Relaxed structures: InGaAlSb3

The amount of Si in InGaAlSb3 was varied, by putting it in place of one Al atom (site 2 of 2) in cells of 48 and 24 atoms. In each cell the atoms and the lattice relaxed.

InGaAlSb3 (P3m1), relaxed in SG4 (VASP):
{"group": "P3m1", "cell": {"a": 4.425, "c": 21.684}, "sites": [["Al", "1a", 0, 0, 0.3337], ["Al", "1a", 0, 0, 0.8336], ["Ga", "1b", "1/3", "2/3", 0.9949], ["Ga", "1c", "2/3", "1/3", 0.6727], ["In", "1b", "1/3", "2/3", 0.5021], ["In", "1c", "2/3", "1/3", 0.1622], ["Sb", "1a", 0, 0, 0.2114], ["Sb", "1a", 0, 0, 0.7107], ["Sb", "1b", "1/3", "2/3", 0.3723], ["Sb", "1b", "1/3", "2/3", 0.8725], ["Sb", "1c", "2/3", "1/3", 0.0328], ["Sb", "1c", "2/3", "1/3", 0.551]]}

InGaAlSb3 (P3m1), relaxed in r2SCAN+D3(BJ) (our DFT code):
{"group": "P3m1", "cell": {"a": 4.423, "c": 21.697}, "sites": [["Al", "1a", 0, 0, 0.3339], ["Al", "1a", 0, 0, 0.8335], ["Ga", "1b", "1/3", "2/3", 0.9946], ["Ga", "1c", "2/3", "1/3", 0.6721], ["In", "1b", "1/3", "2/3", 0.5022], ["In", "1c", "2/3", "1/3", 0.1627], ["Sb", "1a", 0, 0, 0.2117], ["Sb", "1a", 0, 0, 0.7108], ["Sb", "1b", "1/3", "2/3", 0.3724], ["Sb", "1b", "1/3", "2/3", 0.8723], ["Sb", "1c", "2/3", "1/3", 0.0332], ["Sb", "1c", "2/3", "1/3", 0.5507]]}

InGaAlSb3 (P3m1), relaxed in r2SCAN0 (our DFT code):
{"group": "P3m1", "cell": {"a": 4.416, "c": 21.674}, "sites": [["Al", "1a", 0, 0, 0.3338], ["Al", "1a", 0, 0, 0.8335], ["Ga", "1b", "1/3", "2/3", 0.9948], ["Ga", "1c", "2/3", "1/3", 0.6718], ["In", "1b", "1/3", "2/3", 0.5022], ["In", "1c", "2/3", "1/3", 0.163], ["Sb", "1a", 0, 0, 0.2114], ["Sb", "1a", 0, 0, 0.7105], ["Sb", "1b", "1/3", "2/3", 0.3726], ["Sb", "1b", "1/3", "2/3", 0.8725], ["Sb", "1c", "2/3", "1/3", 0.0335], ["Sb", "1c", "2/3", "1/3", 0.5503]]}

InGaAlSb3 (P3m1), relaxed in HSE06 (our DFT code):
{"group": "P3m1", "cell": {"a": 4.445, "c": 21.793}, "sites": [["Al", "1a", 0, 0, 0.3338], ["Al", "1a", 0, 0, 0.8335], ["Ga", "1b", "1/3", "2/3", 0.9948], ["Ga", "1c", "2/3", "1/3", 0.6719], ["In", "1b", "1/3", "2/3", 0.5022], ["In", "1c", "2/3", "1/3", 0.1632], ["Sb", "1a", 0, 0, 0.2115], ["Sb", "1a", 0, 0, 0.7107], ["Sb", "1b", "1/3", "2/3", 0.3724], ["Sb", "1b", "1/3", "2/3", 0.8723], ["Sb", "1c", "2/3", "1/3", 0.0336], ["Sb", "1c", "2/3", "1/3", 0.5502]]}

Si substituting for Al (site 2 of 2) in InGaAlSb3 (P3m1), 12.5% Si, relaxed in r2SCAN (our DFT code) (doubtful: the k-mesh, or the interpolation on it, may be too coarse):
{"group": "P3m1", "cell": {"a": 8.923, "c": 21.722}, "sites": [["Al", "1a", 0, 0, 0.3341], ["Al", "3d", 0, 0.5, 0.3338], ["Al", "3d", 0.502, 0.0041, 0.8321], ["Ga", "1b", "1/3", "2/3", 0.672], ["Ga", "1c", "2/3", "1/3", 0.9961], ["Ga", "3d", 0.1647, 0.3295, 0.9955], ["Ga", "3d", 0.3354, 0.1677, 0.6736], ["In", "1b", "1/3", "2/3", 0.1608], ["In", "1c", "2/3", "1/3", 0.504], ["In", "3d", 0.1667, 0.3333, 0.5025], ["In", "3d", 0.3332, 0.1666, 0.1633], ["Sb", "1a", 0, 0, 0.2116], ["Sb", "1a", 0, 0, 0.7123], ["Sb", "1b", "1/3", "2/3", 0.0296], ["Sb", "1b", "1/3", "2/3", 0.5503], ["Sb", "1c", "2/3", "1/3", 0.3728], ["Sb", "1c", "2/3", "1/3", 0.873], ["Sb", "3d", 0.0003, 0.5002, 0.7098], ["Sb", "3d", 0.0011, 0.5006, 0.211], ["Sb", "3d", 0.1655, 0.331, 0.8716], ["Sb", "3d", 0.1667, 0.3334, 0.3722], ["Sb", "3d", 0.3316, 0.1658, 0.5515], ["Sb", "3d", 0.3331, 0.1666, 0.0331], ["Si", "1a", 0, 0, 0.8335]]}

Si substituting for Al (site 2 of 2) in InGaAlSb3 (P3m1), 12.5% Si, relaxed in PBEsol (our DFT code) (doubtful: the k-mesh, or the interpolation on it, may be too coarse):
{"group": "P3m1", "cell": {"a": 8.886, "c": 21.624}, "sites": [["Al", "1a", 0, 0, 0.3342], ["Al", "3d", 0, 0.5, 0.334], ["Al", "3d", 0.5021, 0.0043, 0.832], ["Ga", "1b", "1/3", "2/3", 0.6718], ["Ga", "1c", "2/3", "1/3", 0.9965], ["Ga", "3d", 0.1645, 0.329, 0.9958], ["Ga", "3d", 0.3355, 0.1677, 0.6736], ["In", "1b", "1/3", "2/3", 0.1603], ["In", "1c", "2/3", "1/3", 0.504], ["In", "3d", 0.1666, 0.3332, 0.5023], ["In", "3d", 0.3333, 0.1667, 0.1635], ["Sb", "1a", 0, 0, 0.2115], ["Sb", "1a", 0, 0, 0.7119], ["Sb", "1b", "1/3", "2/3", 0.0292], ["Sb", "1b", "1/3", "2/3", 0.5499], ["Sb", "1c", "2/3", "1/3", 0.3729], ["Sb", "1c", "2/3", "1/3", 0.8734], ["Sb", "3d", 0.0008, 0.5004, 0.7095], ["Sb", "3d", 0.0015, 0.5008, 0.2109], ["Sb", "3d", 0.165, 0.33, 0.8718], ["Sb", "3d", 0.1667, 0.3333, 0.3722], ["Sb", "3d", 0.3314, 0.1657, 0.5514], ["Sb", "3d", 0.3335, 0.1667, 0.0334], ["Si", "1a", 0, 0, 0.8331]]}

Si substituting for Al (site 2 of 2) in InGaAlSb3 (P3m1), 12.5% Si, relaxed in SG4 (VASP) (doubtful: the k-mesh, or the interpolation on it, may be too coarse):
{"group": "P3m1", "cell": {"a": 8.875, "c": 21.587}, "sites": [["Al", "1a", 0, 0, 0.3343], ["Al", "3d", 0, 0.5, 0.3339], ["Al", "3d", 0.5021, 0.0042, 0.8321], ["Ga", "1b", "1/3", "2/3", 0.6722], ["Ga", "1c", "2/3", "1/3", 0.9967], ["Ga", "3d", 0.1643, 0.3286, 0.9957], ["Ga", "3d", 0.3354, 0.1677, 0.674], ["In", "1b", "1/3", "2/3", 0.1597], ["In", "1c", "2/3", "1/3", 0.5042], ["In", "3d", 0.1666, 0.3333, 0.5024], ["In", "3d", 0.3333, 0.1667, 0.1634], ["Sb", "1a", 0, 0, 0.2116], ["Sb", "1a", 0, 0, 0.7119], ["Sb", "1b", "1/3", "2/3", 0.0284], ["Sb", "1b", "1/3", "2/3", 0.5503], ["Sb", "1c", "2/3", "1/3", 0.3729], ["Sb", "1c", "2/3", "1/3", 0.8735], ["Sb", "3d", 0.0007, 0.5004, 0.7095], ["Sb", "3d", 0.0019, 0.5009, 0.2108], ["Sb", "3d", 0.1649, 0.3299, 0.8717], ["Sb", "3d", 0.1667, 0.3334, 0.3722], ["Sb", "3d", 0.3313, 0.1657, 0.5517], ["Sb", "3d", 0.3333, 0.1667, 0.0332], ["Si", "1a", 0, 0, 0.8332]]}

Si substituting for Al (site 2 of 2) in InGaAlSb3 (P3m1), 12.5% Si, relaxed in HSE06 (our DFT code):
{"group": "P3m1", "cell": {"a": 8.91, "c": 21.72}, "sites": [["Al", "1a", 0, 0, 0.3337], ["Al", "3d", 0.5002, 0.0004, 0.3339], ["Al", "3d", 0.5008, 0.0015, 0.8326], ["Ga", "1b", "1/3", "2/3", 0.6716], ["Ga", "1c", "2/3", "1/3", 0.995], ["Ga", "3d", 0.1658, 0.3315, 0.9945], ["Ga", "3d", 0.3338, 0.1669, 0.6736], ["In", "1b", "1/3", "2/3", 0.1618], ["In", "1c", "2/3", "1/3", 0.5041], ["In", "3d", 0.1665, 0.3329, 0.5023], ["In", "3d", 0.3336, 0.1668, 0.1632], ["Sb", "1a", 0, 0, 0.2112], ["Sb", "1a", 0, 0, 0.7139], ["Sb", "1b", "1/3", "2/3", 0.031], ["Sb", "1b", "1/3", "2/3", 0.5497], ["Sb", "1c", "2/3", "1/3", 0.3733], ["Sb", "1c", "2/3", "1/3", 0.8721], ["Sb", "3d", 0.0007, 0.5003, 0.2112], ["Sb", "3d", 0.0008, 0.5004, 0.7102], ["Sb", "3d", 0.1666, 0.3332, 0.3722], ["Sb", "3d", 0.1672, 0.3343, 0.8711], ["Sb", "3d", 0.3315, 0.1657, 0.5513], ["Sb", "3d", 0.3335, 0.1668, 0.033], ["Si", "1a", 0, 0, 0.8354]]}

Si substituting for Al (site 2 of 2) in InGaAlSb3 (P3m1), 25% Si, spin-polarized, relaxed in r2SCAN (our DFT code):
24
Lattice="4.472 0 0 -2.236 3.8729 0 0 0 43.049" pbc="T T T"
Sb 0 2.582 0.751
In 0 2.582 3.577
Sb 2.236 1.291 4.625
Al 2.236 1.291 7.286
Sb 0 0 8.117
In 0 0 10.948
Sb 0 2.582 11.994
Ga 0 2.582 14.647
Sb 2.236 1.291 15.422
Si 2.236 1.291 18.015
Sb 0 0 18.6
Ga 0 0 21.273
Sb 0 2.582 22.073
In 0 2.582 24.908
Sb 2.236 1.291 25.951
Al 2.236 1.291 28.618
Sb 0 0 29.444
In 0 0 32.28
Sb 0 2.582 33.315
Ga 0 2.582 35.966
Sb 2.236 1.291 36.795
Al 2.236 1.291 39.471
Sb 0 0 40.304
Ga 0 0 42.971

Si substituting for Al (site 2 of 2) in InGaAlSb3 (P3m1), 25% Si, spin-polarized, relaxed in PBEsol (our DFT code):
24
Lattice="4.4572 0 0 -2.2286 3.86 0 0 0 42.7558" pbc="T T T"
Sb 0 2.573 0.746
In 0 2.573 3.557
Sb 2.229 1.287 4.595
Al 2.229 1.287 7.248
Sb 0 0 8.069
In 0 0 10.885
Sb 0 2.573 11.921
Ga 0 2.573 14.566
Sb 2.229 1.287 15.32
Si 2.229 1.287 17.904
Sb 0 0 18.465
Ga 0 0 21.127
Sb 0 2.573 21.906
In 0 2.573 24.726
Sb 2.229 1.287 25.758
Al 2.229 1.287 28.417
Sb 0 0 29.233
In 0 0 32.054
Sb 0 2.573 33.08
Ga 0 2.573 35.722
Sb 2.229 1.287 36.537
Al 2.229 1.287 39.205
Sb 0 0 40.03
Ga 0 0 42.688

Si substituting for Al (site 2 of 2) in InGaAlSb3 (P3m1), 25% Si, spin-polarized, relaxed in r2SCAN+D3(BJ) (our DFT code):
24
Lattice="4.4493 0 0 -2.2246 3.8532 0 0 0 42.807" pbc="T T T"
Sb 0 2.569 0.746
In 0 2.569 3.557
Sb 2.225 1.284 4.604
Al 2.225 1.284 7.253
Sb 0 0 8.077
In 0 0 10.893
Sb 0 2.569 11.937
Ga 0 2.569 14.576
Sb 2.225 1.284 15.338
Si 2.225 1.284 17.92
Sb 0 0 18.491
Ga 0 0 21.146
Sb 0 2.569 21.937
In 0 2.569 24.757
Sb 2.225 1.284 25.799
Al 2.225 1.284 28.452
Sb 0 0 29.272
In 0 0 32.093
Sb 0 2.569 33.127
Ga 0 2.569 35.764
Sb 2.225 1.284 36.587
Al 2.225 1.284 39.25
Sb 0 0 40.077
Ga 0 0 42.731
